Relaxed structures from a DFT study of Ni on C's site in C (Fd-3m)

They can include metastable forms, forms that only their symmetry keeps from distorting, and reference structures, such as a clean host or a free molecule. Many lattices were held, and may come from another functional.

A supercell with the defect (63 C and 1 Ni atoms, charge +1, net moment 1 μB), relaxed in r2SCAN:
64
Lattice="0 0 7.1222 0 -7.1222 0 7.1222 0 0" pbc="T T T"
Ni 0.446 -6.677 0.445
C 4.008 -6.677 0.445
C 2.246 -4.878 0.441
C 5.77 -4.878 0.449
C 0.447 -3.116 0.445
C 4.008 -3.116 0.445
C 2.246 -1.354 0.449
C 5.77 -1.354 0.441
C 3.123 -5.789 1.333
C 1.335 -4.001 1.333
C 4.881 -3.99 1.34
C 3.134 -2.242 1.34
C 6.681 -2.231 1.333
C 4.893 -0.443 1.333
C 6.553 -5.661 1.461
C 1.462 -0.571 1.461
C 2.246 -6.681 2.244
C 5.77 -6.673 2.244
C 0.442 -4.878 2.244
C 4.004 -4.895 2.227
C 2.229 -3.12 2.227
C 5.787 -3.112 2.227
C 0.451 -1.354 2.244
C 4.012 -1.337 2.227
C 1.335 -5.789 3.121
C 4.881 -5.782 3.133
C 3.117 -4.007 3.115
C 6.674 -3.99 3.133
C 1.342 -2.242 3.133
C 4.899 -2.225 3.115
C 3.134 -0.45 3.133
C 6.681 -0.443 3.121
C 0.447 -6.677 4.006
C 4.008 -6.677 4.006
C 2.229 -4.895 4.002
C 5.787 -4.895 4.011
C 0.447 -3.116 4.006
C 4.008 -3.116 4.006
C 2.229 -1.337 4.011
C 5.787 -1.337 4.002
C 3.134 -5.782 4.88
C 6.681 -5.789 4.892
C 1.342 -3.99 4.88
C 4.899 -4.007 4.897
C 3.117 -2.225 4.897
C 6.674 -2.242 4.88
C 1.335 -0.443 4.892
C 4.881 -0.45 4.88
C 2.246 -6.673 5.769
C 5.77 -6.682 5.768
C 0.451 -4.878 5.769
C 4.012 -4.895 5.785
C 2.229 -3.112 5.785
C 5.787 -3.12 5.785
C 0.442 -1.354 5.769
C 4.004 -1.337 5.785
C 1.462 -5.661 6.552
C 6.553 -0.571 6.551
C 4.893 -5.789 6.679
C 3.134 -3.99 6.672
C 6.681 -4.001 6.679
C 1.335 -2.231 6.679
C 4.881 -2.242 6.672
C 3.123 -0.443 6.679

A supercell with the defect (215 C and 1 Ni atoms, charge +1, net moment 1 μB), relaxed in r2SCAN:
216
Lattice="0 0 10.6834 0 -10.6834 0 10.6834 0 0" pbc="T T T"
C 4.013 -10.24 0.443
C 7.563 -10.236 0.447
C 5.786 -8.455 0.446
C 2.24 -8.449 0.444
C 0.443 -6.673 0.447
C 4.012 -6.671 0.447
C 7.55 -6.66 0.449
C 2.227 -4.898 0.445
C 5.785 -4.895 0.447
C 9.346 -4.895 0.446
C 0.447 -3.122 0.443
C 4.018 -3.128 0.444
C 7.562 -3.122 0.447
C 2.255 -1.364 0.444
C 5.788 -1.337 0.445
C 9.339 -1.349 0.444
Ni 0.4 -10.194 0.49
C 9.309 -8.419 0.463
C 3.125 -9.351 1.333
C 6.672 -9.344 1.339
C 1.327 -7.56 1.338
C 4.896 -7.565 1.337
C 8.422 -7.532 1.344
C 3.116 -5.786 1.336
C 6.668 -5.778 1.338
C 10.234 -5.782 1.339
C 1.337 -4.01 1.337
C 4.9 -4.01 1.336
C 8.455 -4.006 1.337
C 3.143 -2.252 1.338
C 6.676 -2.226 1.336
C 10.241 -2.235 1.333
C 4.901 -0.447 1.337
C 8.45 -0.437 1.338
C 1.461 -0.57 1.419
C 10.07 -9.18 1.504
C 2.24 -10.24 2.234
C 5.786 -10.238 2.228
C 4.007 -8.457 2.227
C 7.551 -8.448 2.235
C 2.224 -6.676 2.227
C 5.782 -6.673 2.229
C 9.338 -6.661 2.235
C 0.444 -4.895 2.228
C 4.007 -4.898 2.227
C 7.563 -4.892 2.229
C 2.231 -3.125 2.228
C 5.788 -3.117 2.227
C 9.347 -3.117 2.227
C 0.447 -1.349 2.234
C 4.015 -1.341 2.228
C 7.566 -1.334 2.227
C 9.309 -10.221 2.265
C 0.428 -8.419 2.265
C 1.327 -9.346 3.123
C 4.896 -9.347 3.119
C 3.113 -7.568 3.116
C 6.668 -7.561 3.122
C 1.334 -5.783 3.12
C 4.894 -5.786 3.118
C 8.451 -5.777 3.122
C 3.119 -4.011 3.119
C 6.676 -4.004 3.118
C 10.237 -4.006 3.119
C 1.344 -2.243 3.132
C 4.901 -2.229 3.119
C 8.458 -2.223 3.116
C 3.134 -0.453 3.132
C 6.674 -0.443 3.12
C 10.236 -0.437 3.123
C 8.422 -9.339 3.151
C 10.23 -7.532 3.151
C 0.443 -10.236 4.011
C 4.012 -10.237 4.012
C 7.55 -10.235 4.023
C 2.224 -8.457 4.008
C 5.782 -8.455 4.011
C 9.338 -8.448 4.023
C 0.442 -6.66 4.023
C 4.004 -6.677 4.007
C 7.563 -6.673 4.011
C 2.227 -4.897 4.008
C 5.786 -4.895 4.008
C 9.345 -4.892 4.011
C 0.444 -3.122 4.012
C 4.008 -3.117 4.007
C 7.567 -3.114 4.007
C 2.229 -1.339 4.012
C 5.787 -1.336 4.008
C 9.347 -1.334 4.008
C 3.116 -9.347 4.897
C 6.668 -9.346 4.906
C 10.234 -9.344 4.902
C 1.334 -7.563 4.9
C 4.894 -7.565 4.898
C 8.451 -7.561 4.906
C 3.116 -5.787 4.897
C 6.675 -5.784 4.899
C 10.236 -5.778 4.906
C 1.337 -4.009 4.9
C 4.897 -4.007 4.898
C 8.456 -4.004 4.898
C 3.119 -2.229 4.899
C 6.677 -2.226 4.897
C 10.237 -2.226 4.897
C 1.336 -0.445 4.898
C 4.899 -0.447 4.9
C 8.454 -0.443 4.9
C 2.227 -10.239 5.785
C 5.785 -10.236 5.789
C 9.346 -10.238 5.788
C 0.444 -8.455 5.788
C 4.007 -8.456 5.786
C 7.563 -8.455 5.792
C 2.227 -6.676 5.786
C 5.786 -6.676 5.788
C 9.345 -6.673 5.792
C 0.443 -4.895 5.789
C 4.007 -4.897 5.787
C 7.566 -4.895 5.788
C 2.228 -3.118 5.786
C 5.787 -3.116 5.787
C 9.347 -3.117 5.786
C 0.446 -1.337 5.785
C 4.009 -1.337 5.786
C 7.566 -1.336 5.786
C 1.337 -9.347 6.673
C 4.9 -9.347 6.673
C 8.455 -9.347 6.677
C 3.119 -7.564 6.673
C 6.676 -7.565 6.68
C 10.237 -7.565 6.677
C 1.337 -5.784 6.675
C 4.897 -5.786 6.677
C 8.456 -5.786 6.68
C 3.117 -4.007 6.677
C 6.676 -4.007 6.677
C 10.238 -4.01 6.673
C 1.337 -2.229 6.673
C 4.897 -2.227 6.677
C 8.455 -2.229 6.673
C 3.12 -0.446 6.673
C 6.674 -0.447 6.675
C 10.237 -0.447 6.673
C 0.447 -10.24 7.561
C 4.018 -10.239 7.556
C 7.562 -10.237 7.562
C 2.231 -8.456 7.559
C 5.788 -8.456 7.567
C 9.347 -8.457 7.567
C 0.444 -6.671 7.562
C 4.008 -6.676 7.566
C 7.567 -6.677 7.569
C 2.228 -4.897 7.565
C 5.787 -4.897 7.567
C 9.347 -4.898 7.567
C 0.446 -3.128 7.556
C 4.008 -3.117 7.566
C 7.567 -3.117 7.566
C 2.229 -1.339 7.561
C 5.787 -1.337 7.565
C 9.346 -1.341 7.559
C 10.241 -9.351 8.448
C 3.143 -9.345 8.431
C 1.344 -7.551 8.44
C 10.236 -2.252 8.431
C 8.441 -0.453 8.44
C 1.339 -0.448 8.443
C 6.676 -9.347 8.458
C 4.901 -7.564 8.455
C 8.458 -7.568 8.461
C 3.119 -5.784 8.454
C 6.677 -5.787 8.458
C 10.237 -5.786 8.458
C 1.337 -4.011 8.454
C 4.897 -4.007 8.456
C 8.455 -4.011 8.455
C 3.118 -2.228 8.456
C 6.674 -2.229 8.454
C 4.901 -0.446 8.454
C 2.255 -10.239 9.319
C 5.788 -10.239 9.346
C 9.339 -10.24 9.334
C 4.015 -8.456 9.343
C 7.566 -8.457 9.35
C 0.447 -8.449 9.334
C 2.229 -6.672 9.345
C 5.787 -6.676 9.347
C 9.347 -6.676 9.35
C 0.446 -4.898 9.346
C 4.009 -4.897 9.346
C 7.566 -4.897 9.347
C 2.229 -3.122 9.345
C 5.787 -3.118 9.346
C 9.346 -3.125 9.343
C 0.446 -1.364 9.319
C 4.012 -1.339 9.345
C 7.562 -1.339 9.345
C 1.461 -9.264 10.113
C 10.154 -0.57 10.113
C 4.901 -9.347 10.237
C 8.45 -9.346 10.246
C 3.134 -7.551 10.23
C 6.674 -7.563 10.24
C 10.236 -7.56 10.246
C 1.336 -5.786 10.238
C 4.899 -5.784 10.237
C 8.454 -5.783 10.24
C 3.12 -4.011 10.237
C 6.674 -4.009 10.237
C 10.237 -4.01 10.237
C 1.339 -2.241 10.235
C 4.901 -2.229 10.237
C 8.441 -2.243 10.23
C 3.131 -0.448 10.235
C 6.676 -0.445 10.238

A supercell with the defect (63 C and 1 Ni atoms, charge +1, net moment 1 μB), relaxed in HSE06:
64
Lattice="0 0 7.0868 0 -7.0868 0 7.0868 0 0" pbc="T T T"
C 3.987 -6.644 0.443
C 2.224 -4.865 0.447
C 0.443 -3.102 0.443
C 2.24 -1.354 0.443
C 5.751 -1.338 0.447
Ni 0.404 -6.605 0.482
C 5.723 -4.838 0.462
C 3.983 -3.097 0.451
C 3.103 -5.757 1.33
C 1.318 -3.982 1.333
C 4.845 -3.959 1.335
C 3.114 -2.228 1.33
C 6.643 -2.218 1.33
C 4.868 -0.433 1.333
C 1.451 -0.565 1.417
C 6.479 -5.593 1.494
C 2.224 -6.64 2.222
C 5.723 -6.625 2.25
C 3.978 -4.867 2.22
C 0.424 -4.838 2.25
C 2.215 -3.104 2.214
C 5.753 -3.092 2.22
C 0.439 -1.338 2.222
C 3.99 -1.329 2.214
C 1.318 -5.754 3.105
C 4.845 -5.752 3.128
C 3.095 -3.985 3.103
C 6.638 -3.959 3.128
C 1.334 -2.226 3.114
C 4.87 -2.209 3.103
C 3.112 -0.448 3.114
C 6.639 -0.433 3.105
C 0.443 -6.644 3.986
C 3.983 -6.637 3.99
C 2.215 -4.873 3.983
C 5.753 -4.867 3.995
C 0.436 -3.097 3.99
C 3.986 -3.1 3.987
C 2.217 -1.331 3.987
C 5.759 -1.329 3.983
C 3.114 -5.757 4.859
C 6.643 -5.757 4.87
C 1.334 -3.973 4.861
C 4.87 -3.985 4.878
C 3.099 -2.214 4.874
C 6.643 -2.228 4.859
C 1.328 -0.442 4.864
C 4.859 -0.448 4.861
C 2.24 -6.644 5.733
C 5.751 -6.64 5.749
C 0.439 -4.865 5.749
C 0.443 -1.354 5.733
C 3.99 -4.873 5.758
C 2.217 -3.1 5.756
C 5.759 -3.104 5.758
C 3.986 -1.331 5.756
C 1.451 -5.67 6.522
C 6.556 -0.565 6.522
C 3.112 -3.973 6.639
C 1.328 -2.223 6.645
C 4.859 -2.226 6.639
C 3.109 -0.443 6.645
C 4.868 -5.754 6.655
C 6.639 -3.982 6.655

A supercell with the defect (63 C and 1 Ni atoms, charge +1, net moment 1 μB), relaxed in PBEsol:
64
Lattice="0 0 7.1099 0 -7.1099 0 7.1099 0 0" pbc="T T T"
C 4 -6.665 0.445
C 2.231 -4.88 0.45
C 0.444 -3.111 0.445
C 2.246 -1.357 0.445
C 5.769 -1.342 0.45
Ni 0.41 -6.632 0.479
C 5.745 -4.856 0.463
C 3.996 -3.107 0.453
C 3.114 -5.776 1.334
C 1.323 -3.995 1.338
C 4.862 -3.973 1.34
C 3.124 -2.235 1.335
C 6.665 -2.225 1.334
C 4.883 -0.434 1.338
C 1.458 -0.569 1.427
C 6.507 -5.618 1.492
C 2.231 -6.661 2.23
C 3.991 -4.883 2.227
C 2.222 -3.114 2.222
C 5.772 -3.103 2.227
C 0.439 -1.342 2.23
C 4.002 -1.333 2.222
C 5.745 -6.647 2.255
C 0.426 -4.856 2.255
C 1.323 -5.772 3.116
C 4.862 -5.77 3.137
C 3.106 -3.998 3.113
C 6.659 -3.973 3.137
C 1.339 -2.234 3.125
C 4.886 -2.217 3.113
C 3.123 -0.45 3.125
C 6.661 -0.434 3.116
C 0.444 -6.665 3.999
C 3.996 -6.657 4.003
C 2.222 -4.889 3.997
C 5.772 -4.883 4.008
C 0.436 -3.107 4.003
C 3.998 -3.11 4.001
C 2.224 -1.335 4.001
C 5.777 -1.333 3.997
C 3.124 -5.775 4.875
C 6.665 -5.776 4.885
C 1.339 -3.985 4.876
C 4.886 -3.998 4.893
C 3.109 -2.221 4.89
C 6.664 -2.235 4.875
C 4.874 -0.45 4.876
C 1.332 -0.443 4.88
C 2.246 -6.665 5.753
C 5.769 -6.661 5.768
C 0.439 -4.88 5.768
C 4.002 -4.889 5.777
C 2.224 -3.109 5.775
C 5.777 -3.114 5.777
C 0.444 -1.357 5.753
C 3.998 -1.335 5.775
C 1.458 -5.683 6.541
C 6.572 -0.569 6.542
C 4.883 -5.772 6.676
C 3.123 -3.985 6.66
C 6.661 -3.995 6.676
C 1.332 -2.23 6.667
C 4.874 -2.234 6.66
C 3.119 -0.443 6.667
